Relaxed structures: HfZrCN

In HfZrCN, one C atom in 7 was replaced by B, O or P. All runs used one cell of 28 atoms, in which the atoms and the lattice relaxed.

B substituting for C in HfZrCN (R3m), 1 in 7, relaxed in PBE (VASP):
{"group": "R3", "cell": {"a": 8.673, "c": 16.087}, "sites": [["B", "3a", 0, 0, 0.572], ["C", "9b", 0.0467, 0.2368, 0.2398], ["C", "9b", 0.1432, 0.7132, 0.573], ["Hf", "3a", 0, 0, 0.3204], ["Hf", "9b", 0.0474, 0.2378, 0.987], ["Hf", "9b", 0.141, 0.7148, 0.3214], ["N", "3a", 0, 0, 0.0697], ["N", "9b", 0.0491, 0.239, 0.7367], ["N", "9b", 0.1434, 0.7157, 0.0693], ["Zr", "3a", 0, 0, 0.8228], ["Zr", "9b", 0.048, 0.2401, 0.4884], ["Zr", "9b", 0.1432, 0.7144, 0.8229]]}

O substituting for C in HfZrCN (R3m), 1 in 7, relaxed in PBE (VASP):
{"group": "R3", "cell": {"a": 8.638, "c": 16.019}, "sites": [["C", "9b", 0.0494, 0.241, 0.9545], ["C", "9b", 0.1418, 0.7159, 0.287], ["Hf", "3a", 0, 0, 0.0334], ["Hf", "9b", 0.0471, 0.2378, 0.701], ["Hf", "9b", 0.1345, 0.7144, 0.0371], ["N", "3a", 0, 0, 0.7836], ["N", "9b", 0.0456, 0.2365, 0.4498], ["N", "9b", 0.1414, 0.7125, 0.7838], ["O", "3a", 0, 0, 0.2906], ["Zr", "3a", 0, 0, 0.5378], ["Zr", "9b", 0.0466, 0.2451, 0.2013], ["Zr", "9b", 0.1433, 0.7145, 0.5372]]}

P substituting for C in HfZrCN (R3m), 1 in 7, relaxed in PBE (VASP):
{"group": "R3", "cell": {"a": 8.744, "c": 16.178}, "sites": [["C", "9b", 0.0461, 0.2364, 0.2402], ["C", "9b", 0.1427, 0.7123, 0.573], ["Hf", "3a", 0, 0, 0.3198], ["Hf", "9b", 0.0454, 0.236, 0.9863], ["Hf", "9b", 0.1275, 0.7145, 0.3248], ["N", "3a", 0, 0, 0.0696], ["N", "9b", 0.0519, 0.2403, 0.7357], ["N", "9b", 0.1453, 0.7186, 0.0698], ["P", "3a", 0, 0, 0.5722], ["Zr", "3a", 0, 0, 0.8231], ["Zr", "9b", 0.0474, 0.2529, 0.4851], ["Zr", "9b", 0.1429, 0.7128, 0.8235]]}
